Relaxed structures: ZrTi3O8

One point defect at a time was put into ZrTi3O8: O vacancy (site 7 of 8); O vacancy (site 8 of 8); O interstitial. The perfect cell has 24 atoms. Its lattice was held, and the atoms relaxed.

A neutral O vacancy (site 7 of 8) in ZrTi3O8 (Pm), 24-atom cell, relaxed in PBEsol (VASP):
23
Lattice="-6.0397 3.7904 0.0431 6.0397 3.7904 -0.0431 0.0649 -3.7904 -9.1856" pbc="T T T"
O -2.731 0.017 -8.299
O 3.309 -0.017 -8.342
Ti 3.08 1.895 -7.951
Ti -2.919 1.895 -7.882
O 1.493 1.895 -7.103
O -1.421 -1.895 -6.893
O -4.366 1.895 -6.825
Ti 0.041 1.895 -5.982
Ti 0.082 -1.895 -5.949
O 0.142 0.023 -5.513
O 0.142 3.767 -5.513
O -0.416 1.895 -4.013
O -0.202 5.686 -3.985
Zr -0.022 0.024 -3.355
Zr -0.022 3.767 -3.355
O 1.625 0.059 -2.321
O 1.625 3.732 -2.321
O 4.535 3.777 -2.089
O -1.505 3.804 -2.046
Ti 3.027 3.776 -1.153
Ti -3.012 3.805 -1.109
O 2.902 1.895 -0.682
O -3.183 1.895 -0.648

A neutral O vacancy (site 8 of 8) in ZrTi3O8 (Pm), 24-atom cell, relaxed in PBEsol (VASP):
23
Lattice="-6.0397 3.7904 0.0431 6.0397 3.7904 -0.0431 0.0649 -3.7904 -9.1856" pbc="T T T"
O 2.974 0 -8.365
O -2.781 0 -8.338
Ti -2.982 1.889 -7.895
Ti 3.058 1.902 -7.938
O -4.457 1.693 -6.882
O 4.591 1.754 -6.949
O -1.449 2.036 -6.906
O 1.583 2.098 -6.926
Ti 0.056 -1.866 -5.962
Ti 0.056 1.866 -5.962
O 0.242 0 -5.485
O -0.243 1.922 -4.02
O -0.243 5.659 -4.02
Zr -0.007 0 -3.348
Zr 0 3.79 -3.331
O 1.682 3.79 -2.375
O -4.413 3.79 -2.287
O -1.5 3.79 -2.057
O 4.572 3.79 -2.063
Ti 3.022 3.79 -1.165
Ti -3.004 3.79 -1.122
O -3.135 1.896 -0.665
O 2.905 1.894 -0.708

A neutral O interstitial in ZrTi3O8 (Pm), 24-atom cell, relaxed in PBEsol (VASP):
25
Lattice="-6.0397 3.7904 0.0431 6.0397 3.7904 -0.0431 0.0649 -3.7904 -9.1856" pbc="T T T"
O -3.149 0.057 -8.371
O 2.891 0.057 -8.414
Ti -3.179 1.952 -7.959
Ti 2.903 1.952 -8
O 1.285 1.952 -7.159
O 1.323 -1.838 -7.043
O -1.654 1.952 -6.976
O 4.347 1.952 -6.916
Ti -0.135 -1.838 -5.982
Ti -0.117 1.952 -6.047
O -0.076 0.063 -5.51
O -0.076 3.842 -5.51
O -0.8 1.952 -3.964
O 0.711 1.952 -4.031
O -0.171 5.743 -3.991
Zr -0.004 0.031 -3.34
Zr -0.004 3.874 -3.34
O -4.369 3.706 -2.298
O 1.671 3.989 -2.341
O 4.613 3.767 -2.037
O -1.427 3.929 -1.994
Ti 3.036 3.85 -1.188
Ti -3.003 3.845 -1.145
O 2.861 1.952 -0.762
O -2.937 1.952 -0.682
